Relaxed structures from a DFT study of B on Cd's site in CdS (P63mc)

They can include metastable forms and reference structures, such as a clean host or a free molecule. Learned potentials proposed many of the starting structures, and made any amorphous part.

A periodic cell (BCd23S24, charge +1), relaxed in r2SCAN+rVV10:
48
Lattice="8.2872 0 -6.7361 -4.1436 7.1769 -6.7361 4.1436 7.1769 6.7361" pbc="T T T"
S 4.096 4.782 -7.581
S 6.192 8.303 -7.647
S 2.006 8.412 -7.647
S 6.643 1.459 -7.378
Cd 6.217 5.875 -6.771
Cd 4.243 2.435 -6.668
B 8.278 2.388 -6.724
Cd -2.171 6.042 -6.672
Cd 2.019 6.011 -6.741
Cd 8.268 9.505 -6.743
Cd 4.131 9.559 -6.75
S 8.294 2.395 -4.71
S 2.023 5.965 -4.18
S 6.219 5.984 -4.238
S 8.34 9.54 -4.182
S 0.007 9.578 -4.238
S 4.151 9.575 -4.203
S 6.227 13.164 -4.239
S 4.107 2.389 -4.131
S -2.036 5.954 -4.136
Cd 6.252 1.217 -3.482
Cd 8.288 4.751 -3.483
Cd -2.086 8.393 -3.481
Cd 4.137 4.818 -3.388
Cd 2.073 8.363 -3.369
Cd 6.242 8.38 -3.371
Cd 8.28 11.942 -3.39
Cd 0.04 11.964 -3.388
Cd 4.147 11.982 -3.369
Cd 1.989 1.237 -3.276
Cd 0.019 4.688 -3.279
S 8.346 4.797 -0.913
S 4.166 4.817 -0.843
S 2.042 8.258 -0.826
S 6.311 8.407 -0.828
S 0.008 11.919 -0.844
S 4.058 12.023 -0.827
S 1.62 1.429 -0.645
S 0.005 4.277 -0.648
Cd 4.134 9.56 -0.103
Cd 4.041 2.433 -0.036
Cd 6.271 5.998 -0.006
Cd 10.432 6.029 -0.037
Cd 2.054 5.856 0.07
S 4.152 9.57 2.452
S 2.089 6.019 2.606
S 6.232 6.042 2.554
Cd 2.158 8.433 3.453

A periodic cell (BCd23S24, charge -1), relaxed in r2SCAN+rVV10:
48
Lattice="8.2872 0 -6.7361 -4.1436 7.1769 -6.7361 4.1436 7.1769 6.7361" pbc="T T T"
Cd 4.156 4.833 -10.144
Cd 5.74 8.604 -10.058
Cd 2.511 8.773 -9.872
S 4.178 4.76 -7.565
S 6.175 8.238 -7.471
S 1.924 8.409 -7.316
Cd 8.245 9.528 -6.764
Cd 4.395 2.382 -6.714
Cd 6.325 5.797 -6.656
Cd 2.074 5.953 -6.726
Cd -2.163 6.147 -6.747
Cd 4.125 9.593 -6.64
S 8.29 2.366 -5.245
S 4.294 2.305 -4.175
S 2.057 5.917 -4.165
S -2.087 6.135 -4.198
S 8.292 9.583 -4.2
S 6.326 5.852 -4.12
S -0.204 9.526 -4.097
S 4.12 9.573 -4.057
S 6.277 13.417 -4.042
Cd -0.095 4.718 -3.507
Cd 4.166 4.731 -3.387
Cd 1.949 8.35 -3.4
Cd 6.24 8.287 -3.395
Cd 4.201 12.065 -3.43
Cd 8.157 4.147 -3.103
S 1.694 1.441 -0.972
S -0.009 4.277 -0.967
S 10.814 8.587 -0.971
S 4.058 12.047 -0.851
S 4.141 4.793 -0.81
S 2 8.203 -0.828
S 6.353 8.417 -0.827
S -0.015 11.969 -0.801
S 8.446 4.909 -0.561
B 0.03 2.357 -0.38
Cd 4.117 9.554 -0.239
Cd 6.24 6.01 0.025
Cd 3.922 2.422 0.102
Cd 1.949 5.757 0.058
Cd 10.527 6.209 0.171
S 4.102 9.524 2.312
S 1.84 5.82 2.591
S 6.138 5.978 2.586
Cd 2.083 8.261 3.218
Cd 6.214 8.443 3.204
Cd 4.016 4.791 3.368

A periodic cell (BCd47S48, charge +1), relaxed in r2SCAN+rVV10:
96
Lattice="0 0 13.4722 12.4308 7.1769 0 0 14.3539 0" pbc="T T T"
Cd 4.025 2.443 0.02
Cd 2.062 5.844 0.017
Cd 6.24 5.992 0.019
Cd 10.461 6.047 0.02
Cd 8.401 9.62 0.018
B 12.428 9.562 0.007
Cd 10.361 13.019 0.022
Cd 1.955 13.219 0.02
Cd 6.178 13.168 0.018
Cd 12.424 16.703 0.017
S 12.428 9.562 2.005
S 4.141 2.408 2.541
S 2.087 5.964 2.54
S 4.143 9.565 2.53
S 8.289 9.584 2.541
S 2.052 13.145 2.542
S 10.342 13.14 2.543
S 8.287 16.739 2.53
S 10.375 20.319 2.542
S 6.215 5.978 2.558
S 0.001 9.562 2.557
S 6.211 13.152 2.557
Cd 2.03 1.215 3.225
Cd 0.001 4.732 3.225
Cd 10.396 8.389 3.226
Cd 4.156 4.789 3.423
Cd 2.077 8.367 3.38
Cd 6.213 8.374 3.379
Cd -0.001 11.939 3.424
Cd 4.138 11.953 3.381
Cd 8.271 11.964 3.424
Cd 6.216 15.548 3.381
Cd 10.355 15.545 3.382
Cd 8.286 19.128 3.381
S 2.044 1.207 5.777
S -0.001 4.749 5.776
S 10.383 8.381 5.777
S 2.08 8.345 5.92
S 6.229 8.386 5.92
S 4.116 11.959 5.921
S 10.349 15.521 5.923
S 6.198 15.562 5.922
S 8.309 19.136 5.922
S 4.141 4.779 5.955
S 8.287 11.954 5.955
S 12.428 19.135 5.956
Cd 4.093 2.366 6.747
Cd 2.028 5.944 6.742
Cd 6.233 5.987 6.738
Cd 10.362 6.029 6.749
Cd -0.001 9.542 6.738
Cd 8.335 9.541 6.743
Cd 12.429 9.564 6.681
Cd 10.402 13.119 6.747
Cd 2.064 13.207 6.743
Cd 6.194 13.162 6.738
Cd 4.143 9.562 6.764
Cd 8.285 16.74 6.762
S -0.001 2.387 9.205
S 2.01 5.945 9.307
S 6.222 5.979 9.284
S 10.353 6.044 9.311
S 8.344 9.524 9.309
S 0 9.554 9.284
S 4.144 9.564 9.315
S 10.421 13.12 9.309
S 2.075 13.222 9.309
S 6.208 13.156 9.285
S 4.086 16.702 9.309
S 8.287 16.741 9.317
Cd 4.138 4.776 10.045
Cd -0.001 11.961 10.045
Cd 8.291 11.951 10.047
Cd 8.296 4.79 10.133
Cd 2.067 8.352 10.13
Cd 6.23 8.37 10.131
Cd 4.131 11.968 10.13
Cd 6.2 15.549 10.131
Cd 10.363 15.528 10.13
Cd 1.99 1.238 10.222
Cd 0.001 4.686 10.222
Cd 10.439 8.415 10.222
S 4.173 4.796 12.6
S 8.248 11.973 12.601
S 12.424 19.093 12.6
S 8.361 4.836 12.683
S 2.058 8.268 12.68
S 6.303 8.406 12.68
S 4.056 12.012 12.68
S 10.364 15.442 12.68
S 6.123 15.584 12.681
S 1.627 1.444 12.834
S 10.8 8.621 12.833
S 12.427 11.444 12.834
Cd 4.14 9.561 13.459
Cd 8.285 16.74 13.455

A periodic cell (BCd23S24, charge +1), relaxed in HSE06:
48
Lattice="8.2872 0 -6.7361 -4.1436 7.1769 -6.7361 4.1436 7.1769 6.7361" pbc="T T T"
S 4.096 4.782 -7.581
S 6.192 8.303 -7.647
S 2.006 8.412 -7.647
S 6.643 1.459 -7.378
Cd 6.217 5.875 -6.771
Cd 4.243 2.435 -6.668
B 8.278 2.388 -6.724
Cd -2.171 6.042 -6.672
Cd 2.019 6.011 -6.741
Cd 8.268 9.505 -6.743
Cd 4.131 9.559 -6.75
S 8.294 2.395 -4.71
S 2.023 5.965 -4.18
S 6.219 5.984 -4.238
S 8.34 9.54 -4.182
S 0.007 9.578 -4.238
S 4.151 9.575 -4.203
S 6.227 13.164 -4.239
S 4.107 2.389 -4.131
S -2.036 5.954 -4.136
Cd 6.252 1.217 -3.482
Cd 8.288 4.751 -3.483
Cd -2.086 8.393 -3.481
Cd 4.137 4.818 -3.388
Cd 2.073 8.363 -3.369
Cd 6.242 8.38 -3.371
Cd 8.28 11.942 -3.39
Cd 0.04 11.964 -3.388
Cd 4.147 11.982 -3.369
Cd 1.989 1.237 -3.276
Cd 0.019 4.688 -3.279
S 8.346 4.797 -0.913
S 4.166 4.817 -0.843
S 2.042 8.258 -0.826
S 6.311 8.407 -0.828
S 0.008 11.919 -0.844
S 4.058 12.023 -0.827
S 1.62 1.429 -0.645
S 0.005 4.277 -0.648
Cd 4.134 9.56 -0.103
Cd 4.041 2.433 -0.036
Cd 6.271 5.998 -0.006
Cd 10.432 6.029 -0.037
Cd 2.054 5.856 0.07
S 4.152 9.57 2.452
S 2.089 6.019 2.606
S 6.232 6.042 2.554
Cd 2.158 8.433 3.453

A periodic cell (BCd23S24, net moment 1 μB), relaxed in HSE06:
48
Lattice="8.2872 0 -6.7361 -4.1436 7.1769 -6.7361 4.1436 7.1769 6.7361" pbc="T T T"
S 4.097 4.777 -7.579
S 6.191 8.301 -7.645
S 2 8.408 -7.644
S 6.645 1.458 -7.379
Cd 6.222 5.876 -6.777
Cd 4.127 9.557 -6.757
Cd 4.242 2.423 -6.672
B 8.282 2.386 -6.732
Cd -2.169 6.038 -6.669
Cd 2.02 6.011 -6.739
Cd 8.265 9.503 -6.741
S 8.293 2.397 -4.721
S 2.03 5.963 -4.18
S 6.225 5.984 -4.242
S 8.345 9.543 -4.18
S 0.005 9.578 -4.238
S 4.153 9.578 -4.205
S 6.23 13.168 -4.24
S 4.113 2.387 -4.131
S -2.029 5.958 -4.135
Cd 6.266 1.224 -3.475
Cd 8.291 4.741 -3.478
Cd -2.104 8.406 -3.475
Cd 4.144 4.818 -3.384
Cd 2.073 8.366 -3.373
Cd 6.244 8.381 -3.375
Cd 8.284 11.948 -3.387
Cd 0.039 11.964 -3.384
Cd 4.15 11.984 -3.371
Cd 1.992 1.243 -3.271
Cd 0.023 4.69 -3.269
S 8.342 4.796 -0.911
S 4.162 4.816 -0.84
S 2.038 8.259 -0.831
S 6.306 8.403 -0.832
S 0.005 11.921 -0.839
S 4.058 12.023 -0.829
S 1.618 1.425 -0.649
S 0.005 4.271 -0.649
Cd 4.13 9.557 -0.106
Cd 4.037 2.427 -0.039
Cd 6.27 5.996 -0.004
Cd 10.422 6.037 -0.043
Cd 2.045 5.859 0.066
S 4.151 9.57 2.451
S 2.089 6.019 2.604
S 6.232 6.045 2.559
Cd 2.158 8.431 3.47

A periodic cell (BCd23S24, charge -1), relaxed in HSE06:
48
Lattice="8.2872 0 -6.7361 -4.1436 7.1769 -6.7361 4.1436 7.1769 6.7361" pbc="T T T"
Cd 4.164 4.827 -10.134
Cd 5.752 8.595 -10.06
Cd 2.499 8.752 -9.89
S 4.155 4.76 -7.563
S 6.176 8.235 -7.456
S 1.928 8.411 -7.318
Cd 8.242 9.53 -6.754
Cd 4.377 2.388 -6.713
Cd 6.302 5.791 -6.654
Cd 2.064 5.96 -6.724
Cd -2.161 6.137 -6.748
Cd 4.125 9.58 -6.628
S 8.289 2.376 -5.253
S 4.27 2.33 -4.176
S 2.054 5.917 -4.17
S -2.082 6.11 -4.204
S 8.297 9.585 -4.192
S 6.32 5.858 -4.122
S -0.186 9.541 -4.093
S 4.124 9.578 -4.051
S 6.282 13.384 -4.044
Cd -0.085 4.714 -3.502
Cd 4.164 4.742 -3.385
Cd 1.955 8.35 -3.406
Cd 6.246 8.29 -3.394
Cd 4.195 12.066 -3.42
Cd 8.182 4.181 -3.13
S 1.682 1.437 -0.969
S 10.803 8.582 -0.964
S -0.011 4.284 -0.95
S 4.139 4.78 -0.813
S 1.997 8.221 -0.835
S 6.349 8.403 -0.828
S -0.015 11.968 -0.8
S 4.064 12.038 -0.844
S 8.422 4.893 -0.562
B 0.022 2.359 -0.386
Cd 4.12 9.547 -0.235
Cd 1.962 5.77 0.048
Cd 6.231 5.999 0.026
Cd 3.921 2.416 0.106
Cd 10.511 6.19 0.162
S 4.115 9.535 2.308
S 1.873 5.846 2.583
S 6.149 5.985 2.579
Cd 2.099 8.282 3.215
Cd 6.211 8.445 3.207
Cd 4.036 4.797 3.371

A periodic cell (BCd23S24, charge +1), relaxed in DD-RSH-CAM:
48
Lattice="8.2872 0 -6.7361 -4.1436 7.1769 -6.7361 4.1436 7.1769 6.7361" pbc="T T T"
S 4.096 4.782 -7.581
S 6.192 8.303 -7.647
S 2.006 8.412 -7.647
S 6.643 1.459 -7.378
Cd 6.217 5.875 -6.771
Cd 4.243 2.435 -6.668
B 8.278 2.388 -6.724
Cd -2.171 6.042 -6.672
Cd 2.019 6.011 -6.741
Cd 8.268 9.505 -6.743
Cd 4.131 9.559 -6.75
S 8.294 2.395 -4.71
S 2.023 5.965 -4.18
S 6.219 5.984 -4.238
S 8.34 9.54 -4.182
S 0.007 9.578 -4.238
S 4.151 9.575 -4.203
S 6.227 13.164 -4.239
S 4.107 2.389 -4.131
S -2.036 5.954 -4.136
Cd 6.252 1.217 -3.482
Cd 8.288 4.751 -3.483
Cd -2.086 8.393 -3.481
Cd 4.137 4.818 -3.388
Cd 2.073 8.363 -3.369
Cd 6.242 8.38 -3.371
Cd 8.28 11.942 -3.39
Cd 0.04 11.964 -3.388
Cd 4.147 11.982 -3.369
Cd 1.989 1.237 -3.276
Cd 0.019 4.688 -3.279
S 8.346 4.797 -0.913
S 4.166 4.817 -0.843
S 2.042 8.258 -0.826
S 6.311 8.407 -0.828
S 0.008 11.919 -0.844
S 4.058 12.023 -0.827
S 1.62 1.429 -0.645
S 0.005 4.277 -0.648
Cd 4.134 9.56 -0.103
Cd 4.041 2.433 -0.036
Cd 6.271 5.998 -0.006
Cd 10.432 6.029 -0.037
Cd 2.054 5.856 0.07
S 4.152 9.57 2.452
S 2.089 6.019 2.606
S 6.232 6.042 2.554
Cd 2.158 8.433 3.453

A periodic cell (BCd23S24, charge -1), relaxed in DD-RSH-CAM:
48
Lattice="8.2872 0 -6.7361 -4.1436 7.1769 -6.7361 4.1436 7.1769 6.7361" pbc="T T T"
Cd 4.166 4.827 -10.132
Cd 5.755 8.592 -10.058
Cd 2.492 8.744 -9.89
S 4.157 4.76 -7.561
S 6.178 8.229 -7.452
S 1.922 8.411 -7.316
Cd 8.243 9.529 -6.755
Cd 4.382 2.387 -6.715
Cd 6.305 5.786 -6.654
Cd 2.063 5.959 -6.725
Cd -2.162 6.142 -6.749
Cd 4.126 9.58 -6.633
S 8.286 2.377 -5.248
S 4.271 2.328 -4.176
S 2.054 5.915 -4.17
S -2.08 6.112 -4.205
S 8.297 9.586 -4.192
S 6.322 5.856 -4.12
S -0.189 9.54 -4.09
S 4.125 9.576 -4.052
S 6.282 13.382 -4.043
Cd -0.085 4.712 -3.504
Cd 4.164 4.74 -3.384
Cd 1.955 8.349 -3.407
Cd 6.247 8.289 -3.393
Cd 4.194 12.066 -3.421
Cd 8.189 4.193 -3.132
S 1.677 1.441 -0.969
S -0.012 4.281 -0.95
S 10.806 8.584 -0.965
S 4.139 4.78 -0.811
S 1.997 8.217 -0.836
S 6.353 8.405 -0.827
S -0.014 11.968 -0.798
S 4.061 12.039 -0.845
S 8.425 4.897 -0.561
B 0.02 2.36 -0.379
Cd 4.12 9.547 -0.241
Cd 1.959 5.767 0.044
Cd 6.231 6 0.026
Cd 3.915 2.416 0.107
Cd 10.514 6.195 0.162
S 4.115 9.535 2.302
S 1.871 5.847 2.581
S 6.146 5.985 2.58
Cd 2.1 8.284 3.214
Cd 6.209 8.446 3.207
Cd 4.035 4.797 3.372

A periodic cell (BCd23S24, net moment 1 μB), relaxed in DD-RSH-CAM:
48
Lattice="8.2872 0 -6.7361 -4.1436 7.1769 -6.7361 4.1436 7.1769 6.7361" pbc="T T T"
S 4.097 4.777 -7.579
S 6.191 8.301 -7.645
S 2 8.408 -7.644
S 6.645 1.458 -7.379
Cd 6.222 5.876 -6.777
Cd 4.127 9.557 -6.757
Cd 4.242 2.423 -6.672
B 8.282 2.386 -6.732
Cd -2.169 6.038 -6.669
Cd 2.02 6.011 -6.739
Cd 8.265 9.503 -6.741
S 8.293 2.397 -4.721
S 2.03 5.963 -4.18
S 6.225 5.984 -4.242
S 8.345 9.543 -4.18
S 0.005 9.578 -4.238
S 4.153 9.578 -4.205
S 6.23 13.168 -4.24
S 4.113 2.387 -4.131
S -2.029 5.958 -4.135
Cd 6.266 1.224 -3.475
Cd 8.291 4.741 -3.478
Cd -2.104 8.406 -3.475
Cd 4.144 4.818 -3.384
Cd 2.073 8.366 -3.373
Cd 6.244 8.381 -3.375
Cd 8.284 11.948 -3.387
Cd 0.039 11.964 -3.384
Cd 4.15 11.984 -3.371
Cd 1.992 1.243 -3.271
Cd 0.023 4.69 -3.269
S 8.342 4.796 -0.911
S 4.162 4.816 -0.84
S 2.038 8.259 -0.831
S 6.306 8.403 -0.832
S 0.005 11.921 -0.839
S 4.058 12.023 -0.829
S 1.618 1.425 -0.649
S 0.005 4.271 -0.649
Cd 4.13 9.557 -0.106
Cd 4.037 2.427 -0.039
Cd 6.27 5.996 -0.004
Cd 10.422 6.037 -0.043
Cd 2.045 5.859 0.066
S 4.151 9.57 2.451
S 2.089 6.019 2.604
S 6.232 6.045 2.559
Cd 2.158 8.431 3.47
